Relaxed structures: HfTaSe4

A uniaxial stress strained a sheet of HfTaSe4 in its plane, at right angles to a shortest lattice vector. Positive strain is tensile. The atoms and the rest of the lattice relaxed, so that the only stress is the imposed one.

A sheet of HfTaSe4, -2% uniaxial strain in its plane, at right angles to a shortest lattice vector, relaxed in PBE (VASP):
6
Lattice="0 3.6316 0 -6.1651 0 0 0 0 16.2809" pbc="T T F"
Se -4.065 0 6.514
Se -1.056 1.816 6.499
Hf 0 0 8.14
Ta -3.083 1.816 8.14
Se -2.1 0 9.766
Se -5.109 1.816 9.782

A sheet of HfTaSe4, -1% uniaxial strain in its plane, at right angles to a shortest lattice vector, relaxed in PBE (VASP):
6
Lattice="0 3.6241 0 -6.228 0 0 0 0 16.2809" pbc="T T F"
Se -4.112 0 6.52
Se -1.076 1.812 6.506
Hf 0 0 8.14
Ta -3.114 1.812 8.14
Se -2.116 0 9.761
Se -5.152 1.812 9.775

A sheet of HfTaSe4, +1% uniaxial strain in its plane, at right angles to a shortest lattice vector, relaxed in PBE (VASP):
6
Lattice="0 3.6106 0 -6.3539 0 0 0 0 16.2809" pbc="T T F"
Se -4.206 0 6.532
Se -1.113 1.805 6.519
Hf 0 0 8.14
Ta -3.177 1.805 8.14
Se -2.148 0 9.749
Se -5.241 1.805 9.762

A sheet of HfTaSe4, +2% uniaxial strain in its plane, at right angles to a shortest lattice vector, relaxed in PBE (VASP):
6
Lattice="0 3.6047 0 -6.4168 0 0 0 0 16.2809" pbc="T T F"
Se -4.252 0 6.538
Se -1.131 1.802 6.526
Hf 0 0 8.14
Ta -3.208 1.802 8.14
Se -2.164 0 9.743
Se -5.285 1.802 9.755

A sheet of HfTaSe4, +2% uniaxial strain in its plane, at right angles to a shortest lattice vector, other dimensions held, relaxed in PBE (VASP):
6
Lattice="0 3.6171 0 -6.4168 0 0 0 0 16.2809" pbc="T T F"
Se -4.25 0 6.54
Se -1.13 1.809 6.528
Hf 0 0 8.14
Ta -3.208 1.809 8.14
Se -2.166 0 9.741
Se -5.287 1.809 9.753
